Lu3Fe2Si3 (Cmcm)

The starting structure is Materials Project mp-1210813.

Method
VASP relaxed the atoms and the lattice in PBE, with PBE PAW potentials (Si, Fe_pv, Lu_3), a 520 eV cutoff, Gaussian smearing of 0.1 eV and 7×7×2 k-points along the computed cell's own vectors. The spins are collinear and spin–orbit coupling is left out, so no moment has an orbital part. An atom's moment is the part within a sphere round it, so the atoms' moments needn't add up to the cell's.

Computing times, on virtual CPUs of a shared server
Method | k-points | Work | Runs | Total CPU time
PBE (VASP) | 7×7×2 | 1 cell of 16 atoms, relaxed | 4 | 3.9 h
A total includes any relaxation, mostly from another method's geometry, and further runs for band edges, spin states, other properties or references, whose cells and meshes can differ.

The PBE formation energy is against the pure elements, each relaxed by the same method, and has no fitted corrections. In a test on known compounds, such values lay typically 0.05 eV per atom from measured enthalpies, and over 0.18 in one case of ten. It doesn't show whether the crystal is stable against other compounds.

Structure
The crystal is orthorhombic, Cmcm (No. 63), with a = 4.038 Å, b = 10.242 Å, c = 13.328 Å. These and the sites are of the conventional cell, and the computed one has 16 atoms.

Element | Site | Position | Spin moment in PBE (μB)
Si | 4c | 0, 0.3267, 1/4 | 0.00
Si | 8f | 0, 0.6216, 0.0396 | 0.00
Fe | 8f | 0, 0.2137, 0.0813 | 0.00
Lu | 4c | 0, 0.6363, 1/4 | 0.00
Lu | 8f | 0, 0.0807, 0.6120 | 0.00

Results
Net spin moment of the 16-atom cell: PBE gives 0.00 μB
Formation energy: PBE gives −0.705 eV/atom
Volume: PBE gives 17.22 Å³ per atom

In PBE the state given has no atom with a moment of 0.1 μB or more, and no gap or one of under 0.1 eV. Its spins started with sizes of 3 μB on Fe. The crystal was first relaxed from a start with parallel spins, and two other patterns of signs were then tried at that geometry. Both ended with much the same moments as the first. An order that wasn't tried may lie lower. The relaxation kept the symmetry of the atoms and their starting spins. Any distortions of under 0.02 Å were then averaged out.